Cubic Cs12Bi3Sb from first principles

This crystal was derived from Cs3Sb (Fm-3m) by replacing 75% of the Sb by Bi in an ordered pattern.

Structure relaxed by PBE in the program VASP. Relaxed separately: the machine-learned potential PET-OMAD-S+D3(BJ) and LAK (VASP).

Computing times, on virtual CPUs of a shared server
Method | k-points | One run
PBE (VASP) | 3×3×3 | 4 min on 2 CPUs
LAK (VASP) | 3×3×3 | 3.8 min on 8 CPUs
PET-OMAD-S+D3(BJ) | n/a | under 1 s on 1 CPU
One run is the wall time to compute the 16-atom cell from scratch, at fixed geometry with those k-points, plus any analysis of its bands, orbitals and charges, which differs between methods.

A machine-learned potential finds that this structure, once disturbed, distorts and gains at least 8 meV per atom. Spin-orbit coupling is left out of the properties listed below, though the crystal holds Bi.

The crystal is cubic, Pm-3m (No. 221), with a = 9.476 Å. Its sites are Bi 3d (0, 0, 1/2); Sb 1b (1/2, 1/2, 1/2); Cs 8g (0.252, 0.252, 0.252), 3c (0, 1/2, 1/2), 1a (0, 0, 0).

Method | Band gap (eV) | Formation energy (eV/atom) | Volume per atom (Å³)
PBE | 0.28 | −0.330 | 53.17
PET-OMAD-S+D3(BJ) | n/a | −0.466 | 43.13
LAK | 0.56 | n/a | 52.92

The PBE gap is so narrow that the bands may be crossed or inverted.

At 0 K, PET-OMAD-S+D3(BJ) finds it unstable against strain.